Tetragonal V2MoWPd8 from first principles

This crystal was derived from VWPd4 (P4/mmm) by replacing 50% of the W by Mo in an ordered pattern.

How was it computed?
r2SCAN: meta-GGA DFT (VASP), gave the structure
PBEsol: plane-wave DFT (VASP), relaxed for itself
SevenNet-l3i5: machine-learned potential, relaxed for itself

Computing times, on virtual CPUs of a shared Intel Xeon server
Method | k-points | One run
r2SCAN (VASP) | 9×9×9 | 4 min on 8 CPUs
PBEsol (VASP) | 9×9×9 | 2.1 min on 8 CPUs
OFR2 (VASP) | 9×9×9 | 3.5 min on 6 CPUs
SevenNet-l3i5 | n/a | under 1 s on 1 CPU
One run is the wall time to compute the 12-atom cell from scratch, at fixed geometry with those k-points, plus any analysis of its bands, orbitals and charges, which differs between methods.

The density of states is a broadened average over interpolated bands, and can be 20% or more from the value at the Fermi level itself.

What does the calculation predict?
Property | r2SCAN | PBEsol | SevenNet-l3i5
Formation energy (eV/atom) | −0.154 | −0.188 | −0.161
Volume per atom (Å³) | 14.66 | 14.30 | 14.99
Bulk modulus (GPa) | n/a | n/a | 214
Density of states within 0.4 eV of E_F (states/eV per atom) | 0.84 | 0.86 | n/a

It has no band gap in r2SCAN, and the states at the Fermi level are mainly Pd d and V d.

What is known of its stability?
At 0 K, SevenNet-l3i5 finds it unstable, with imaginary vibration in a supercell of 48 atoms (down to 53i cm⁻¹).

Where are the atoms?
data_V2MoWPd8
_symmetry_space_group_name_H-M 'I4/mmm'
_symmetry_Int_Tables_number 139
_cell_length_a 3.867
_cell_length_b 3.867
_cell_length_c 23.526
_cell_angle_alpha 90
_cell_angle_beta 90
_cell_angle_gamma 90
loop_
_atom_site_label
_atom_site_fract_x
_atom_site_fract_y
_atom_site_fract_z
V1 0 0.5 0.25
Pd1 0 0.5 0.083
Pd2 0 0 0.3275
Pd3 0 0 0.1726
Mo1 0 0 0.5
W1 0 0 0